Relaxed structures: MnB2

In MnB2, one B atom in 16 was replaced by C, O or Cl. All runs used one cell of 24 atoms, in which the atoms and the lattice relaxed.

C substituting for B in MnB2 (P6/mmm), 1 in 16, spin-polarized, relaxed in PBEsol (VASP):
{"group": "P-6m2", "cell": {"a": 5.921, "c": 5.873}, "sites": [["B", "1b", 0, 0, 0.5], ["B", "1e", "2/3", "1/3", 0], ["B", "1f", "2/3", "1/3", 0.5], ["B", "3j", 0.1592, 0.3183, 0], ["B", "3j", 0.5001, 0.0002, 0], ["B", "3k", 0.0015, 0.5007, 0.5], ["B", "3k", 0.1667, 0.3335, 0.5], ["C", "1a", 0, 0, 0], ["Mn", "2h", "1/3", "2/3", 0.2538], ["Mn", "6n", 0.3402, 0.1701, 0.266]]}

O substituting for B in MnB2 (P6/mmm), 1 in 16, spin-polarized, relaxed in PBEsol (VASP):
24
Lattice="0.0006 -0.0013 -5.7872 2.95 -5.3018 -0.0013 -5.9003 -0.0001 0.0005" pbc="T T T"
B -1.538 -4.434 -4.34
B 1.507 -4.435 -4.341
O -2.965 -4.023 -4.265
B -0.014 -3.493 -4.327
B -2.964 -1.69 -4.339
B -0.014 -1.735 -4.33
B -4.437 -0.878 -4.333
B -1.491 -0.879 -4.333
Mn -0.014 -5.255 -2.876
Mn -4.498 -2.519 -2.816
Mn -1.431 -2.519 -2.816
Mn -0.014 -0.128 -2.716
B -1.505 -4.385 -1.44
B 1.476 -4.385 -1.44
B -2.964 -3.513 -1.428
B -0.014 -3.52 -1.439
B -2.964 -1.772 -1.435
B -0.014 -1.779 -1.426
B -4.418 -0.854 -1.433
B -1.51 -0.854 -1.432
Mn -1.434 -2.54 -0.052
Mn 1.406 -2.538 -0.052
Mn -0.012 -0.126 -0.137
Mn -0.012 -5.262 -0.018

O substituting for B in MnB2 (P6/mmm), 1 in 16, spin-polarized, relaxed in r2SCAN (VASP) (doubtful):
24
Lattice="0.0004 -0.0463 -6.2184 2.9602 -5.3451 -0.0425 -5.9206 -0.0001 0.0004" pbc="T T T"
Mn -0.014 -5.364 -6.249
O -2.975 -4.007 -4.9
B -1.554 -4.542 -4.692
B 1.525 -4.542 -4.692
B -0.014 -3.581 -4.673
B -0.014 -1.826 -4.651
B -4.468 -0.919 -4.637
B -1.481 -0.92 -4.638
B -2.974 -1.633 -4.512
Mn -0.014 -5.248 -3.082
Mn -4.461 -2.566 -3.066
Mn -1.488 -2.566 -3.066
Mn -0.014 -0.12 -2.992
B -1.512 -4.433 -1.566
B 1.484 -4.433 -1.566
B -2.974 -3.553 -1.604
B -0.014 -3.561 -1.562
B -0.014 -1.812 -1.583
B -4.44 -0.879 -1.55
B -1.509 -0.879 -1.551
B -2.974 -1.787 -1.533
Mn -0.014 -0.184 -0.128
Mn -1.453 -2.586 -0.037
Mn 1.426 -2.586 -0.037

Cl substituting for B in MnB2 (P6/mmm), 1 in 16, spin-polarized, relaxed in PBEsol (VASP):
{"group": "P3m1", "cell": {"a": 6.063, "c": 6.21}, "sites": [["B", "1a", 0, 0, 0.2726], ["B", "1a", 0, 0, 0.7686], ["B", "1b", "1/3", "2/3", 0.2743], ["B", "3d", 0.0036, 0.5018, 0.2417], ["B", "3d", 0.3187, 0.1593, 0.7732], ["B", "3d", 0.3307, 0.1654, 0.2458], ["B", "3d", 0.5649, 0.1298, 0.6835], ["Cl", "1b", "1/3", "2/3", 0.8333], ["Mn", "1c", "2/3", "1/3", 0.4015], ["Mn", "1c", "2/3", "1/3", 0.9975], ["Mn", "3d", 0.1519, 0.3039, 0.0424], ["Mn", "3d", 0.1618, 0.3236, 0.4974]]}
